Crystal record: Sn5S7Se3 (P3m1)

Sn5S7Se3 was derived from Hf5S7Se3 (P3m1; itself made from HfS2 by substitution) by replacing Hf by Sn.

Method
Structure relaxed by PBE+D3(BJ) in our DFT code. Also run on that structure: the hybrid PBE0@PBE (GPAW) and r2SCAN+D3(BJ) (our DFT code).

Computing times, on virtual CPUs of a shared Intel Xeon (Granite Rapids) server
Method | k-points | One run
PBE+D3(BJ) (our DFT code) | 10×10×1 | 2.8 min on 1 CPU
r2SCAN+D3(BJ) (our DFT code) | 10×10×1 | 92 s on 1 CPU
PBE0@PBE (GPAW) | 6×6×1 | not given
One run is the wall time to compute the 15-atom cell from scratch, at fixed geometry with those k-points, plus any analysis of its bands, orbitals and charges, which differs between methods.

The PBE0@PBE k-mesh misses a band edge, which was reached by a step of 0.11 eV along the PBE+D3(BJ) bands. The formation energy's elemental references include the S8 molecule. In PBE+D3(BJ), the conduction edge lies off the points of symmetry and was only roughly located, which at times puts the electron mass 10% or more off.

Structure
The crystal is trigonal (P3m1). Its primitive cell in POSCAR format:
Sn5S7Se3
1.0
3.7199 0 0
-1.86 -3.2215 0
0 0 -29.3347
S Se Sn
7 3 5
Direct
0 0 0.8546
0.3333 0.6667 0.95
0.3333 0.6667 0.7549
0.3333 0.6667 0.551
0 0 0.2446
0 0 0.0495
0.3333 0.6667 0.1449
0 0 0.6566
0 0 0.4534
0.3333 0.6667 0.3422
0.6667 0.3333 0.9998
0.6667 0.3333 0.8048
0.6667 0.3333 0.6012
0.6667 0.3333 0.3978
0.6667 0.3333 0.1947

Properties
Band gap (eV): PBE+D3(BJ) gives 0.44, PBE0@PBE gives 1.76, r2SCAN+D3(BJ) gives 0.73
Formation energy (eV/atom): PBE+D3(BJ) gives −0.484
Volume per atom (Å³): PBE+D3(BJ) gives 23.44
Harmonic-mean electron mass (m_e): PBE+D3(BJ) gives 0.364, r2SCAN+D3(BJ) gives 0.374

In PBE+D3(BJ) the gap is indirect; the valence edge is mainly Se p; the conduction edge is mainly S p and Sn s.

Experiment
The measured band gap is 1.65 eV at 300 K (Kudrynskyi et al., 2020; on samples of about this composition whose sites are disordered), while PBE0@PBE gives 1.76 eV.